Computed properties of Ni3Co3Sn2 (Pmm2)

This crystal was modelled from Ni3Cu3Sn2 (Pmm2; itself made from Cu3Sn by substitution) by replacing Cu by Pd, then replacing Pd by Co.

How was it computed?
PBEsol: plane-wave DFT (our DFT code), gave the structure
PET-OMat-S: machine-learned potential, relaxed for itself
r2SCAN: meta-GGA DFT (VASP), at the PBEsol geometry

Computing times, on virtual CPUs of a shared Intel Xeon (Granite Rapids) server
Method | k-points | One run
PBEsol (our DFT code) | 8×6×8 | 2.1 min on 8 CPUs
r2SCAN (VASP) | 8×6×8 | not given
PET-OMat-S | n/a | under 1 s on 1 CPU
One run is the wall time to compute the 8-atom cell from scratch, at fixed geometry with those k-points, plus any analysis of its bands, orbitals and charges, which differs between methods.

The density of states is a broadened average over interpolated bands, and can be 20% or more from the value at the Fermi level itself. The spins were started parallel, and another order may lie lower.

Where are the atoms?
The crystal is orthorhombic (Pmm2). Its primitive cell in POSCAR format:
Ni3Co3Sn2
1.0
-4.1936 0 0
0 5.2501 0
0 0 -4.5121
Ni Co Sn
3 3 2
Direct
0.5 0 0.6973
0 0.7512 0.8352
0 0.2488 0.8352
0.5 0.7486 0.1647
0.5 0.2514 0.1647
0 0.5 0.3007
0.5 0.5 0.6665
0 0 0.3355

What does the calculation predict?
Property | Method and value
Formation energy (eV/atom) | PBEsol gives −0.053, PET-OMat-S gives −0.019
Spin moment per atom (μB) | PBEsol gives 0.43, r2SCAN gives 0.61
Volume per atom (Å³) | PBEsol gives 12.42, PET-OMat-S gives 12.96
Bulk modulus (GPa) | PET-OMat-S gives 158
Density of states at E_F (states/eV per atom) | PBEsol gives 1.33, r2SCAN gives 0.76

It has no band gap in PBEsol, and the states at the Fermi level are mainly Co d and Ni d. Local-orbital PBE in the program CP2K has no result, as it didn't converge within the allowed steps.

What is known of its stability?
At 0 K, PET-OMat-S finds no imaginary vibration in a supercell of 64 atoms.